Relaxed structures: Mo4SeTe7

In Mo4SeTe7, every Mo atom was replaced by Zr or W. Each began in the structure of Mo4SeTe7, and the atoms and the lattice relaxed within its symmetry.

Mo4SeTe7 (P3m1), relaxed in rVV10:
{"group": "P3m1", "cell": {"a": 3.567, "c": 28.17}, "sites": [["Mo", "1b", "1/3", "2/3", 0.1226], ["Mo", "1b", "1/3", "2/3", 0.6298], ["Mo", "1c", "2/3", "1/3", 0.3763], ["Mo", "1c", "2/3", "1/3", 0.8683], ["Se", "1b", "1/3", "2/3", 0.8114], ["Te", "1b", "1/3", "2/3", 0.3111], ["Te", "1b", "1/3", "2/3", 0.4415], ["Te", "1b", "1/3", "2/3", 0.934], ["Te", "1c", "2/3", "1/3", 0.0575], ["Te", "1c", "2/3", "1/3", 0.1879], ["Te", "1c", "2/3", "1/3", 0.5647], ["Te", "1c", "2/3", "1/3", 0.695]]}

Zr4SeTe7 (P3m1), held on the lattice of Mo4SeTe7, relaxed in rVV10:
{"group": "P3m1", "cell": {"a": 3.567, "c": 28.182}, "sites": [["Se", "1b", "1/3", "2/3", 0.8069], ["Te", "1b", "1/3", "2/3", 0.3043], ["Te", "1b", "1/3", "2/3", 0.4486], ["Te", "1b", "1/3", "2/3", 0.9399], ["Te", "1c", "2/3", "1/3", 0.0501], ["Te", "1c", "2/3", "1/3", 0.1944], ["Te", "1c", "2/3", "1/3", 0.5581], ["Te", "1c", "2/3", "1/3", 0.7025], ["Zr", "1b", "1/3", "2/3", 0.1221], ["Zr", "1b", "1/3", "2/3", 0.6304], ["Zr", "1c", "2/3", "1/3", 0.3764], ["Zr", "1c", "2/3", "1/3", 0.8664]]}
